Relaxed structures: NbCuSn

Films of NbCuSn with (010) faces were cut to different thicknesses. Each has the bulk's composition, and bare surfaces. Indices refer to the conventional cell of the ordered crystal (Pnma). The in-plane lattice was held at the bulk's, and all atoms relaxed.

NbCuSn (Pnma), relaxed in PBEsol:
{"group": "Pnma", "cell": {"a": 6.578, "b": 3.891, "c": 7.856}, "sites": [["Cu", "4c", 0.2137, 0.75, 0.6094], ["Nb", "4c", 0.0047, 0.25, 0.8345], ["Sn", "4c", 0.1796, 0.25, 0.4116]]}

NbCuSn (Pnma), relaxed in r2SCAN+D3(BJ)-ATM:
{"group": "Pnma", "cell": {"a": 6.615, "b": 3.901, "c": 7.861}, "sites": [["Cu", "4c", 0.2116, 0.75, 0.6092], ["Nb", "4c", 0.0044, 0.25, 0.8353], ["Sn", "4c", 0.1799, 0.25, 0.4111]]}

The (010) surface of NbCuSn (Pnma), 3.9 Å film, relaxed in r2SCAN:
12
Lattice="7.8937 0 0 0 6.6443 0 0 0 14.9455" pbc="T T F"
Sn 7.545 2.156 6.165
Sn 4.295 5.479 6.165
Cu 4.689 1.372 6.278
Cu 7.152 4.694 6.278
Nb 2.697 3.308 7.157
Nb 1.249 6.63 7.157
Nb 6.644 0.014 7.789
Nb 5.196 3.337 7.789
Cu 0.742 1.951 8.667
Cu 3.205 5.273 8.667
Sn 3.598 1.166 8.78
Sn 0.348 4.488 8.78

The (010) surface of NbCuSn (Pnma), 3.9 Å film, relaxed in PBEsol:
12
Lattice="7.8558 0 0 0 6.5787 0 0 0 14.9455" pbc="T T F"
Sn 7.523 2.156 6.181
Sn 4.261 5.445 6.181
Cu 4.69 1.381 6.274
Cu 7.093 4.671 6.274
Nb 2.683 3.258 7.153
Nb 1.245 6.547 7.153
Nb 6.611 0.032 7.792
Nb 5.173 3.321 7.792
Cu 0.762 1.908 8.671
Cu 3.165 5.197 8.671
Sn 3.595 1.134 8.764
Sn 0.333 4.423 8.764

The (010) surface of NbCuSn (Pnma), 3.9 Å film, relaxed in r2SCAN+D3(BJ)-ATM:
12
Lattice="7.8613 0 0 0 6.6151 0 0 0 14.9455" pbc="T T F"
Sn 7.525 2.142 6.155
Sn 4.267 5.449 6.155
Cu 4.652 1.366 6.278
Cu 7.14 4.674 6.278
Nb 2.672 3.29 7.157
Nb 1.258 6.597 7.157
Nb 6.603 0.018 7.789
Nb 5.189 3.325 7.789
Cu 0.721 1.941 8.668
Cu 3.21 5.249 8.668
Sn 3.594 1.166 8.791
Sn 0.337 4.473 8.791

The (010) surface of NbCuSn (Pnma), 5.8 Å film, relaxed in r2SCAN:
18
Lattice="7.8937 0 0 0 6.6443 0 0 0 16.891" pbc="T T F"
Sn 7.604 2.122 5.992
Sn 4.237 5.444 5.992
Cu 5.218 1.275 6.398
Cu 6.622 4.597 6.398
Nb 1.435 0.005 7.118
Nb 2.512 3.327 7.118
Nb 6.599 0.163 8.446
Sn 3.704 1.156 8.446
Cu 0.482 2.039 8.446
Nb 5.242 3.485 8.446
Sn 0.243 4.478 8.446
Cu 3.464 5.361 8.446
Nb 1.435 0.005 9.773
Nb 2.512 3.327 9.773
Cu 5.218 1.275 10.493
Cu 6.622 4.597 10.493
Sn 7.604 2.122 10.899
Sn 4.237 5.444 10.899

The (010) surface of NbCuSn (Pnma), 5.8 Å film, relaxed in PBEsol:
18
Lattice="7.8558 0 0 0 6.5787 0 0 0 16.891" pbc="T T F"
Sn 7.57 2.117 6.007
Sn 4.213 5.406 6.007
Cu 5.162 1.363 6.405
Cu 6.622 4.653 6.405
Nb 2.496 3.25 7.128
Nb 1.432 6.54 7.128
Nb 6.504 0.112 8.446
Sn 3.688 1.105 8.446
Cu 0.452 1.961 8.446
Nb 5.279 3.401 8.446
Sn 0.24 4.394 8.446
Cu 3.476 5.25 8.446
Nb 2.496 3.25 9.763
Nb 1.432 6.54 9.763
Cu 5.162 1.363 10.486
Cu 6.622 4.653 10.486
Sn 7.57 2.117 10.884
Sn 4.213 5.406 10.884

The (010) surface of NbCuSn (Pnma), 5.8 Å film, relaxed in r2SCAN+D3(BJ)-ATM:
18
Lattice="7.8613 0 0 0 6.6151 0 0 0 16.891" pbc="T T F"
Sn 7.574 2.117 5.995
Sn 4.218 5.425 5.995
Cu 5.182 1.298 6.396
Cu 6.61 4.605 6.396
Nb 2.5 3.299 7.114
Nb 1.431 6.607 7.114
Nb 6.552 0.147 8.446
Sn 3.687 1.141 8.446
Cu 0.47 2.014 8.446
Nb 5.24 3.455 8.446
Sn 0.243 4.449 8.446
Cu 3.461 5.321 8.446
Nb 2.5 3.299 9.777
Nb 1.431 6.607 9.777
Cu 5.182 1.298 10.495
Cu 6.61 4.605 10.495
Sn 7.574 2.117 10.896
Sn 4.218 5.425 10.896

The (010) surface of NbCuSn (Pnma), 7.8 Å film, relaxed in r2SCAN:
24
Lattice="7.8937 0 0 0 6.6443 0 0 0 18.8365" pbc="T T F"
Sn 7.444 2.157 6.255
Sn 4.396 5.479 6.255
Cu 4.893 1.375 6.504
Cu 6.948 4.697 6.504
Nb 2.693 3.293 6.856
Nb 1.254 6.615 6.856
Nb 6.701 0.055 8.245
Nb 5.139 3.377 8.245
Sn 3.275 1.12 8.475
Cu 0.897 1.918 8.515
Sn 0.672 4.442 8.475
Cu 3.05 5.24 8.515
Cu 4.844 1.404 10.321
Cu 6.996 4.727 10.321
Sn 7.222 2.202 10.361
Sn 4.619 5.524 10.361
Nb 2.754 3.267 10.591
Nb 1.192 6.589 10.591
Nb 6.64 0.029 11.98
Nb 5.201 3.351 11.98
Cu 0.946 1.947 12.333
Cu 3.001 5.269 12.333
Sn 3.497 1.165 12.581
Sn 0.449 4.487 12.581

The (010) surface of NbCuSn (Pnma), 7.8 Å film, relaxed in PBEsol:
24
Lattice="7.8558 0 0 0 6.5787 0 0 0 18.8365" pbc="T T F"
Sn 7.421 2.137 6.285
Sn 4.363 5.426 6.285
Cu 4.872 1.393 6.498
Cu 6.911 4.682 6.498
Nb 2.645 3.244 6.858
Nb 1.283 6.533 6.858
Nb 6.652 0.059 8.273
Nb 5.132 3.348 8.273
Sn 3.279 1.103 8.472
Cu 0.904 1.877 8.527
Sn 0.648 4.392 8.472
Cu 3.023 5.166 8.527
Cu 4.832 1.413 10.31
Cu 6.951 4.702 10.31
Sn 7.207 2.186 10.365
Sn 4.576 5.476 10.365
Nb 2.724 3.23 10.564
Nb 1.204 6.52 10.564
Nb 6.573 0.045 11.979
Nb 5.211 3.335 11.979
Cu 0.944 1.897 12.339
Cu 2.984 5.186 12.339
Sn 3.493 1.152 12.551
Sn 0.435 4.442 12.551

The (010) surface of NbCuSn (Pnma), 7.8 Å film, relaxed in r2SCAN+D3(BJ)-ATM:
24
Lattice="7.8613 0 0 0 6.6151 0 0 0 18.8365" pbc="T T F"
Sn 7.416 2.143 6.262
Sn 4.376 5.451 6.262
Cu 4.861 1.378 6.496
Cu 6.931 4.686 6.496
Nb 2.656 3.272 6.845
Nb 1.275 6.58 6.845
Nb 6.661 0.057 8.256
Nb 5.13 3.364 8.256
Sn 3.268 1.118 8.477
Cu 0.893 1.905 8.515
Sn 0.663 4.426 8.477
Cu 3.038 5.212 8.515
Cu 4.824 1.403 10.321
Cu 6.968 4.71 10.321
Sn 7.198 2.189 10.36
Sn 4.594 5.497 10.36
Nb 2.731 3.251 10.58
Nb 1.2 6.558 10.58
Nb 6.586 0.035 11.991
Nb 5.206 3.343 11.991
Cu 0.93 1.929 12.34
Cu 3.001 5.237 12.34
Sn 3.485 1.164 12.575
Sn 0.446 4.472 12.575
